Relaxed structures: Ni3Zn

One point defect at a time was put into Ni3Zn: Ni vacancy (site 3 of 3); Zn vacancy. The perfect cell has 32 atoms. Its lattice was held, and the atoms relaxed.

Ni3Zn (I4/mmm), spin-polarized, relaxed in r2SCAN:
{"group": "I4/mmm", "cell": {"a": 3.554, "c": 13.928}, "sites": [["Ni", "4c", 0, 0.5, 0], ["Ni", "4d", 0, 0.5, 0.25], ["Ni", "4e", 0, 0, 0.1257], ["Zn", "4e", 0, 0, 0.3752]]}

A neutral Ni vacancy (site 3 of 3) in Ni3Zn (I4/mmm), 32-atom cell, spin-polarized, relaxed in r2SCAN:
31
Lattice="0 7.1076 0 7.1076 0 0 -1.7769 -1.7769 -6.964" pbc="T T T"
Ni 1.776 -0.002 -6.948
Ni 1.775 3.556 -6.945
Ni 0.002 5.329 -6.945
Ni 3.552 5.329 -6.948
Zn -0.041 0.041 -5.227
Zn 3.595 0.041 -5.228
Ni 1.777 1.777 -5.215
Zn -0.041 3.513 -5.217
Zn 3.595 3.513 -5.227
Ni 1.776 5.33 -5.218
Ni 5.331 5.33 -5.215
Ni 1.778 -0.002 -3.5
Ni 5.329 0.002 -3.473
Ni -0.001 1.77 -3.466
Ni 3.556 1.775 -3.473
Ni 1.783 3.555 -3.494
Ni 5.324 3.553 -3.466
Ni 0.002 5.337 -3.494
Ni 3.552 5.332 -3.5
Ni 0.002 3.555 -1.756
Ni 0.001 -0.002 -1.746
Ni 3.552 -0.002 -1.749
Zn 1.783 1.771 -1.742
Zn 5.325 1.771 -1.737
Ni 3.552 3.555 -1.746
Zn 1.782 5.336 -1.744
Zn 5.325 5.337 -1.742
Ni 0.001 1.79 -0.014
Ni 1.764 3.557 -0.01
Ni 5.343 3.555 -0.014
Ni 0.003 5.317 -0.01

A neutral Ni vacancy (site 3 of 3) in Ni3Zn (I4/mmm), 32-atom cell, spin-polarized, relaxed in PBEsol:
31
Lattice="0 7.0721 0 7.0721 0 0 -1.768 -1.768 -6.9595" pbc="T T T"
Ni 1.767 0 -6.944
Ni 1.766 3.536 -6.942
Ni 0 5.302 -6.942
Ni 3.536 5.303 -6.944
Zn -0.042 0.042 -5.225
Zn 3.578 0.042 -5.228
Ni 1.768 1.768 -5.212
Zn -0.043 3.493 -5.216
Zn 3.578 3.494 -5.225
Ni 1.767 5.303 -5.217
Ni 5.304 5.304 -5.212
Ni 1.77 -0.001 -3.498
Ni 5.302 0.005 -3.472
Ni -0.003 1.762 -3.465
Ni 3.541 1.766 -3.472
Ni 1.773 3.537 -3.493
Ni 5.298 3.533 -3.465
Ni 0.001 5.309 -3.493
Ni 3.535 5.306 -3.498
Ni 0.002 3.538 -1.751
Ni 0.001 -0.003 -1.746
Ni 3.534 -0.002 -1.744
Zn 1.774 1.762 -1.739
Zn 5.299 1.763 -1.732
Ni 3.533 3.537 -1.746
Zn 1.773 5.309 -1.741
Zn 5.299 5.31 -1.739
Ni 0.002 1.782 -0.012
Ni 1.754 3.538 -0.008
Ni 5.318 3.538 -0.012
Ni 0.002 5.29 -0.008

A neutral Zn vacancy in Ni3Zn (I4/mmm), 32-atom cell, spin-polarized, relaxed in r2SCAN:
31
Lattice="0 7.1076 0 7.1076 0 0 -1.7769 -1.7769 -6.964" pbc="T T T"
Zn -0.003 0.003 -5.238
Zn 3.557 0.003 -5.22
Ni 1.783 1.771 -5.202
Ni 5.325 1.772 -5.21
Zn -0.002 3.551 -5.227
Zn 3.556 3.551 -5.238
Ni 1.783 5.336 -5.217
Ni 5.325 5.337 -5.202
Ni 1.775 0.004 -3.473
Ni 1.779 3.549 -3.477
Ni -0.004 5.333 -3.477
Ni 3.558 5.329 -3.473
Ni 5.332 0.044 -3.442
Ni -0.043 1.775 -3.446
Ni 3.598 1.778 -3.442
Ni 5.329 3.511 -3.446
Ni -0.029 0.029 -1.75
Ni 3.583 0.029 -1.749
Zn 1.776 1.778 -1.74
Ni -0.03 3.524 -1.75
Ni 3.583 3.525 -1.75
Zn 1.776 5.329 -1.74
Zn 5.332 5.33 -1.74
Ni 1.775 0.006 -0.011
Ni 5.332 0.037 -0.036
Ni 3.591 1.778 -0.036
Ni 7.07 1.776 -0.036
Ni 1.779 3.548 -0.011
Ni 5.329 3.516 -0.036
Ni 3.56 5.329 -0.011
Ni 7.101 5.333 -0.011

A neutral Zn vacancy in Ni3Zn (I4/mmm), 32-atom cell, spin-polarized, relaxed in PBEsol:
31
Lattice="0 7.0721 0 7.0721 0 0 -1.768 -1.768 -6.9595" pbc="T T T"
Zn -0.003 0.003 -5.236
Zn 3.539 0.003 -5.216
Ni 1.774 1.762 -5.203
Ni 5.299 1.763 -5.212
Zn -0.003 3.533 -5.226
Zn 3.539 3.533 -5.236
Ni 1.774 5.31 -5.213
Ni 5.298 5.31 -5.203
Ni 1.766 0.007 -3.468
Ni 1.77 3.529 -3.474
Ni -0.007 5.306 -3.474
Ni 3.543 5.302 -3.468
Ni 5.306 0.044 -3.436
Ni -0.042 1.767 -3.442
Ni 3.58 1.77 -3.436
Ni 5.303 3.494 -3.442
Ni -0.029 0.029 -1.746
Ni 3.565 0.029 -1.746
Zn 1.767 1.769 -1.736
Ni -0.03 3.507 -1.746
Ni 3.565 3.507 -1.746
Zn 1.767 5.303 -1.737
Zn 5.305 5.303 -1.736
Ni 1.767 0.008 -0.011
Ni 5.305 0.04 -0.039
Ni 3.577 1.769 -0.039
Ni 7.031 1.767 -0.039
Ni 1.77 3.528 -0.012
Ni 5.303 3.495 -0.039
Ni 3.544 5.303 -0.011
Ni 7.064 5.306 -0.012
